Relaxed structures: Mg2Ga

In Mg2Ga, one Mg atom in 24 (next to 6 Ga and 6 Mg) was replaced by Li, Al or Cd. All runs used one cell of 36 atoms, in which the atoms and the lattice relaxed.

Mg2Ga (P-62m), relaxed in r2SCAN (VASP):
{"group": "P-62m", "cell": {"a": 5.445, "c": 4.66}, "sites": [["Ga", "2c", "1/3", "2/3", 0], ["Mg", "1a", 0, 0, 0], ["Mg", "3g", 0, 0.3536, 0.5]]}

Mg2Ga (P-62m), relaxed in PBEsol (VASP):
{"group": "P-62m", "cell": {"a": 5.402, "c": 4.739}, "sites": [["Ga", "2c", "1/3", "2/3", 0], ["Mg", "1a", 0, 0, 0], ["Mg", "3g", 0, 0.3496, 0.5]]}

Mg2Ga (P-62m), relaxed in MS0 (VASP):
{"group": "P-62m", "cell": {"a": 5.417, "c": 4.789}, "sites": [["Ga", "2c", "1/3", "2/3", 0], ["Mg", "1a", 0, 0, 0], ["Mg", "3g", 0, 0.6538, 0.5]]}

Mg2Ga (P-62m), relaxed in r2SCAN-L (VASP):
{"group": "P-62m", "cell": {"a": 5.442, "c": 4.625}, "sites": [["Ga", "2c", "1/3", "2/3", 0], ["Mg", "1a", 0, 0, 0], ["Mg", "3g", 0, 0.6477, 0.5]]}

Li substituting for Mg (next to 6 Ga and 6 Mg) in Mg2Ga (P-62m), 1 in 24, relaxed in r2SCAN (VASP):
{"group": "P-6m2", "cell": {"a": 9.416, "c": 9.292}, "sites": [["Ga", "6l", 0.3396, 0.0048, 0], ["Ga", "6m", 0.0039, 0.3328, 0.5], ["Li", "1a", 0, 0, 0], ["Mg", "1b", 0, 0, 0.5], ["Mg", "1c", "1/3", "2/3", 0], ["Mg", "1d", "1/3", "2/3", 0.5], ["Mg", "1e", "2/3", "1/3", 0], ["Mg", "1f", "2/3", "1/3", 0.5], ["Mg", "6n", 0.0978, 0.5489, 0.2511], ["Mg", "6n", 0.1168, 0.2336, 0.2432], ["Mg", "6n", 0.4308, 0.2154, 0.2522]]}

Li substituting for Mg (next to 6 Ga and 6 Mg) in Mg2Ga (P-62m), 1 in 24, relaxed in PBEsol (VASP):
{"group": "P-6m2", "cell": {"a": 9.342, "c": 9.441}, "sites": [["Ga", "6l", 0.3379, 0.0038, 0], ["Ga", "6m", 0.0033, 0.3324, 0.5], ["Li", "1a", 0, 0, 0], ["Mg", "1b", 0, 0, 0.5], ["Mg", "1c", "1/3", "2/3", 0], ["Mg", "1d", "1/3", "2/3", 0.5], ["Mg", "1e", "2/3", "1/3", 0], ["Mg", "1f", "2/3", "1/3", 0.5], ["Mg", "6n", 0.1001, 0.55, 0.2508], ["Mg", "6n", 0.1155, 0.231, 0.2432], ["Mg", "6n", 0.4332, 0.2166, 0.2516]]}

Li substituting for Mg (next to 6 Ga and 6 Mg) in Mg2Ga (P-62m), 1 in 24, relaxed in r2SCAN-L (VASP):
{"group": "P-6m2", "cell": {"a": 9.384, "c": 9.269}, "sites": [["Ga", "6l", 0.3385, 0.004, 0], ["Ga", "6m", 0.0026, 0.333, 0.5], ["Li", "1a", 0, 0, 0], ["Mg", "1b", 0, 0, 0.5], ["Mg", "1c", "1/3", "2/3", 0], ["Mg", "1d", "1/3", "2/3", 0.5], ["Mg", "1e", "2/3", "1/3", 0], ["Mg", "1f", "2/3", "1/3", 0.5], ["Mg", "6n", 0.0991, 0.5495, 0.2517], ["Mg", "6n", 0.1162, 0.2325, 0.2445], ["Mg", "6n", 0.4321, 0.2161, 0.2526]]}

Al substituting for Mg (next to 6 Ga and 6 Mg) in Mg2Ga (P-62m), 1 in 24, relaxed in r2SCAN (VASP):
{"group": "P-6m2", "cell": {"a": 9.409, "c": 9.307}, "sites": [["Al", "1a", 0, 0, 0], ["Ga", "6l", 0.3367, 0.0063, 0], ["Ga", "6m", 0.0059, 0.3316, 0.5], ["Mg", "1b", 0, 0, 0.5], ["Mg", "1c", "1/3", "2/3", 0], ["Mg", "1d", "1/3", "2/3", 0.5], ["Mg", "1e", "2/3", "1/3", 0], ["Mg", "1f", "2/3", "1/3", 0.5], ["Mg", "6n", 0.0972, 0.5486, 0.2497], ["Mg", "6n", 0.115, 0.23, 0.2418], ["Mg", "6n", 0.4324, 0.2162, 0.2534]]}

Al substituting for Mg (next to 6 Ga and 6 Mg) in Mg2Ga (P-62m), 1 in 24, relaxed in PBEsol (VASP):
{"group": "P-6m2", "cell": {"a": 9.326, "c": 9.482}, "sites": [["Al", "1a", 0, 0, 0], ["Ga", "6l", 0.3319, 0.0042, 0], ["Ga", "6m", 0.0041, 0.3336, 0.5], ["Mg", "1b", 0, 0, 0.5], ["Mg", "1c", "1/3", "2/3", 0], ["Mg", "1d", "1/3", "2/3", 0.5], ["Mg", "1e", "2/3", "1/3", 0], ["Mg", "1f", "2/3", "1/3", 0.5], ["Mg", "6n", 0.1002, 0.5501, 0.2487], ["Mg", "6n", 0.1141, 0.2281, 0.2447], ["Mg", "6n", 0.4348, 0.2174, 0.2528]]}

Al substituting for Mg (next to 6 Ga and 6 Mg) in Mg2Ga (P-62m), 1 in 24, relaxed in r2SCAN-L (VASP):
{"group": "P-6m2", "cell": {"a": 9.382, "c": 9.271}, "sites": [["Al", "1a", 0, 0, 0], ["Ga", "6l", 0.3377, 0.0063, 0], ["Ga", "6m", 0.0062, 0.3329, 0.5], ["Mg", "1b", 0, 0, 0.5], ["Mg", "1c", "1/3", "2/3", 0], ["Mg", "1d", "1/3", "2/3", 0.5], ["Mg", "1e", "2/3", "1/3", 0], ["Mg", "1f", "2/3", "1/3", 0.5], ["Mg", "6n", 0.0985, 0.5492, 0.2491], ["Mg", "6n", 0.1145, 0.229, 0.2429], ["Mg", "6n", 0.4334, 0.2167, 0.2538]]}

Cd substituting for Mg (next to 6 Ga and 6 Mg) in Mg2Ga (P-62m), 1 in 24, relaxed in r2SCAN (VASP):
{"group": "P-6m2", "cell": {"a": 9.477, "c": 9.252}, "sites": [["Cd", "1a", 0, 0, 0], ["Ga", "6l", 0.3469, 0.0068, 0], ["Ga", "6m", 0.0054, 0.3295, 0.5], ["Mg", "1b", 0, 0, 0.5], ["Mg", "1c", "1/3", "2/3", 0], ["Mg", "1d", "1/3", "2/3", 0.5], ["Mg", "1e", "2/3", "1/3", 0], ["Mg", "1f", "2/3", "1/3", 0.5], ["Mg", "6n", 0.0973, 0.5487, 0.2533], ["Mg", "6n", 0.1171, 0.2341, 0.2395], ["Mg", "6n", 0.4314, 0.2157, 0.2531]]}

Cd substituting for Mg (next to 6 Ga and 6 Mg) in Mg2Ga (P-62m), 1 in 24, relaxed in PBEsol (VASP):
{"group": "P-6m2", "cell": {"a": 9.385, "c": 9.423}, "sites": [["Cd", "1a", 0, 0, 0], ["Ga", "6l", 0.3421, 0.0052, 0], ["Ga", "6m", 0.004, 0.3317, 0.5], ["Mg", "1b", 0, 0, 0.5], ["Mg", "1c", "1/3", "2/3", 0], ["Mg", "1d", "1/3", "2/3", 0.5], ["Mg", "1e", "2/3", "1/3", 0], ["Mg", "1f", "2/3", "1/3", 0.5], ["Mg", "6n", 0.1002, 0.5501, 0.2515], ["Mg", "6n", 0.1156, 0.2312, 0.242], ["Mg", "6n", 0.4341, 0.2171, 0.2524]]}

Cd substituting for Mg (next to 6 Ga and 6 Mg) in Mg2Ga (P-62m), 1 in 24, relaxed in r2SCAN-L (VASP):
{"group": "P-6m2", "cell": {"a": 9.461, "c": 9.222}, "sites": [["Cd", "1a", 0, 0, 0], ["Ga", "6l", 0.3492, 0.0075, 0], ["Ga", "6m", 0.0055, 0.3293, 0.5], ["Mg", "1b", 0, 0, 0.5], ["Mg", "1c", "1/3", "2/3", 0], ["Mg", "1d", "1/3", "2/3", 0.5], ["Mg", "1e", "2/3", "1/3", 0], ["Mg", "1f", "2/3", "1/3", 0.5], ["Mg", "6n", 0.0985, 0.5492, 0.2542], ["Mg", "6n", 0.1169, 0.2339, 0.2391], ["Mg", "6n", 0.4322, 0.2161, 0.2535]]}
